Crystal record: In2GaSb3 (Cmc21)

This crystal was derived from GaN (P63mc) by replacing 66.7% of the Ga by In in an ordered pattern, then replacing N by Sb.

Structure relaxed by PBE in the program VASP. Relaxed separately: the machine-learned potential PET-OMat-S+D3(BJ).

Computing times, on virtual CPUs of a shared server
Method | k-points | One run
PBE (VASP) | 4×4×4 | 3.4 min on 6 CPUs
revTPSS (VASP) | 4×4×4 | 7.2 min on 8 CPUs
PET-OMat-S+D3(BJ) | n/a | under 1 s on 1 CPU
One run is the wall time to compute the 12-atom cell from scratch, at fixed geometry with those k-points, plus any analysis of its bands, orbitals and charges, which differs between methods.

The crystal is orthorhombic (Cmc21). Its primitive cell in POSCAR format:
In2GaSb3
1.0
0 0 -7.5339
6.8676 3.9626 0
6.8697 -3.9662 0
Sb In Ga
6 4 2
Direct
0.1179 0.3181 0.016
0.1179 0.6819 0.3342
0.1402 0 0.652
0.6179 0.3181 0.6658
0.6179 0.6819 0.984
0.6402 0 0.348
0.4991 0.3284 0.0042
0.4991 0.6716 0.3326
0.9991 0.3284 0.6674
0.9991 0.6716 0.9958
0.5007 0 0.6607
0.0007 0 0.3393

In has 4 Sb at 2.87 Å; Ga has 4 Sb at 2.69 to 2.72 Å.

At 0 K, PET-OMat-S+D3(BJ) finds no imaginary vibration at the zone centre.

Property | Method and value
Formation energy (eV/atom) | PBE gives −0.122, PET-OMat-S+D3(BJ) gives −0.045
Volume per atom (Å³) | PBE gives 34.19, PET-OMat-S+D3(BJ) gives 32.82
Bulk modulus (GPa) | PET-OMat-S+D3(BJ) gives 44

It has no band gap in PBE.